Tetragonal CsRbK2Sr4Bi4 from first principles

This crystal was modelled from RbKSr2Bi2 (P4mm) by replacing 50% of the Rb by Cs in an ordered pattern.

Structure relaxed by HSE06 in the program VASP. Also run on that structure: r2SCAN+rVV10 (VASP). Relaxed separately: r2SCAN (VASP) and the machine-learned potential PET-OMat-S.

Computing times, on virtual CPUs of a shared Intel Xeon server
Method | k-points | One run
HSE06 (VASP) | 2×2×2 | 5.5 min on 8 CPUs
r2SCAN (VASP) | 4×4×4 | 3.6 min on 6 CPUs
r2SCAN+rVV10 (VASP) | 4×4×4 | 9 min on 2 CPUs
MS1 (VASP) | 4×4×4 | 9.5 min on 2 CPUs
PBEsol0 (VASP) | 2×2×2 | 2 min on 16 CPUs
PET-OMat-S | n/a | under 1 s on 1 CPU
One run is the wall time to compute the 12-atom cell from scratch, at fixed geometry with those k-points, plus any analysis of its bands, orbitals and charges, which differs between methods. Semilocal runs correct the energies, forces and stresses of HSE06 (VASP) for a coarse k-mesh, and a single run's time leaves them out.

Spin-orbit coupling is left out of the properties listed below, though the crystal holds Bi. The HSE06 k-mesh is coarse, which can put its gap about 0.05 eV off.

Tetragonal, I4mm (No. 107), with a = 8.119 Å, c = 17.479 Å
K 4b (0, 1/2, 0.1284)
Cs 2a (0, 0, 0.0010)
Rb 2a (0, 0, 0.5007)
Sr 8c (0.250, 0.250, 0.3159)
Bi 2a (0, 0, 0.2157), 2a (0, 0, 0.7121), 4b (0, 1/2, 0.4198)

Property | HSE06 | r2SCAN | PET-OMat-S | r2SCAN+rVV10
Band gap (eV) | 1.12 | 1.05 | n/a | 0.99
Formation energy (eV/atom) | −0.788 | −0.865 | −0.661 | n/a
Volume per atom (Å³) | 48.01 | 47.85 | 48.73 | n/a
Bulk modulus (GPa) | n/a | n/a | 14 | n/a
Harmonic-mean electron mass (m_e) | 0.173 | 0.192 | n/a | n/a
Harmonic-mean hole mass (m_e) | 0.84 | 0.83 | n/a | n/a

In HSE06 the gap is indirect; the valence edge is mainly Bi p; the conduction edge is mainly Bi s. The hybrid PBEsol0 in the program VASP disagrees on the band gap, giving 1.65 eV. All-electron PBEsol in the program FLEUR disagrees on the band gap, giving 0.54 eV.

At 0 K, PET-OMat-S finds no imaginary vibration in a supercell of 48 atoms.